Relaxed structures: Ba2BiNbO6

In Ba2BiNbO6, every Bi atom was replaced by Al, Sc or La. Each began in the structure of Ba2BiNbO6, and the atoms and the lattice relaxed within its symmetry.

Ba2BiNbO6 (C2/m), relaxed in PBEsol (VASP):
{"group": "C2/m", "cell": {"a": 10.378, "b": 6.002, "c": 6.084, "beta": 125.2}, "sites": [["Ba", "4i", 0.2485, 0, 0.7417], ["Bi", "2a", 0, 0, 0], ["Nb", "2d", 0, 0.5, 0.5], ["O", "4i", 0.2284, 0.5, 0.801], ["O", "8j", 0.0403, 0.2669, 0.3133]]}

Ba2AlNbO6 (Fm-3m), relaxed in PBEsol (VASP):
{"group": "Fm-3m", "cell": {"a": 7.934}, "sites": [["Al", "4a", 0, 0, 0], ["Ba", "8c", 0.25, 0.25, 0.25], ["Nb", "4b", 0, 0, 0.5], ["O", "24e", 0, 0, 0.2475]]}

Ba2ScNbO6 (Fm-3m), relaxed in PBEsol (VASP):
{"group": "Fm-3m", "cell": {"a": 8.191}, "sites": [["Ba", "8c", 0.25, 0.25, 0.25], ["Nb", "4b", 0, 0, 0.5], ["O", "24e", 0, 0, 0.2568], ["Sc", "4a", 0, 0, 0]]}

Ba2LaNbO6 (C2/m), relaxed in PBEsol (VASP):
{"group": "C2/m", "cell": {"a": 10.429, "b": 6.037, "c": 6.13, "beta": 125.05}, "sites": [["Ba", "4i", 0.2475, 0, 0.7389], ["La", "2a", 0, 0, 0], ["Nb", "2d", 0, 0.5, 0.5], ["O", "4i", 0.2266, 0.5, 0.8042], ["O", "8j", 0.0436, 0.2675, 0.3184]]}
